Trigonal Sc2TiVO6 from first principles

The starting structure is a calculated one from the Alexandria database (agm004947523).

How was it computed?
Our DFT code relaxed the cell in r2SCAN, with our DFT code's soft PAW datasets, plane waves to 500 eV, Gaussian smearing of 0.1 eV. That geometry also served for the hybrid HSE06 (our DFT code). A copy was also relaxed with PBEsol (our DFT code).

Computing times, on virtual CPUs of a shared AMD EPYC server
Method | k-points | One run
r2SCAN (our DFT code) | 8×8×8 | 2.7 min on 1 CPU
r2SCAN (VASP) | 8×8×8 | not given
PBEsol (our DFT code) | 8×8×8 | 96 s on 1 CPU
r2SCAN+rVV10 (our DFT code) | 8×8×8 | 1.8 min on 1 CPU
r2SCANh (our DFT code) | 5×5×5 | 93 s on 4 CPUs
HSE06 (our DFT code) | 8×8×8 | 94 s on 12 CPUs
HSE06 (VASP) | 5×5×5 | not given
One run is the wall time to compute the 10-atom cell from scratch, at fixed geometry with those k-points, plus any analysis of its bands, orbitals and charges, which differs between methods.

Bulk Sc2TiVO6 was computed with parallel spins. At its relaxed geometry under PBEsol, the lower of two antiparallel starts ends about 30 meV per magnetic atom lower, so the moment, gap and stability given are not the ground state's.

Where are the atoms?
The crystal is trigonal (R3). Its primitive cell in extended XYZ format, in Å:
10
Lattice="2.6038 1.5033 4.6682 -2.6038 1.5033 4.6682 0 -3.0066 4.6682" pbc="T T T"
O -0.92 -1.326 5.558
O -0.688 1.459 5.558
O 1.608 -0.133 5.558
O 0.809 1.707 7.845
O 1.074 -1.554 7.845
O -1.883 -0.153 7.845
Sc 0 0 0.016
Sc 0 0 7.076
Ti 0 0 11.133
V 0 0 4.184

What is known of its stability?
At 0 K, the machine-learned potential MACE-MPA-0 finds no imaginary vibration in a supercell of 80 atoms.

What does the calculation predict?
Band gap (eV): r2SCAN gives 0.65, HSE06 gives 1.61, PBEsol gives 0.23
Formation energy (eV/atom): r2SCAN gives −3.395, PBEsol gives −3.124
Spin moment per atom (μB): r2SCAN gives 0.30, HSE06 gives 0.30, PBEsol gives 0.30
Volume per atom (Å³): r2SCAN gives 10.96, PBEsol gives 10.72

In r2SCAN the valence edge is mainly V d; the conduction edge is mainly Ti d. PBEsol+DMFT in the program w2dynamics has no result, as it moved more charge than its fixed density allows.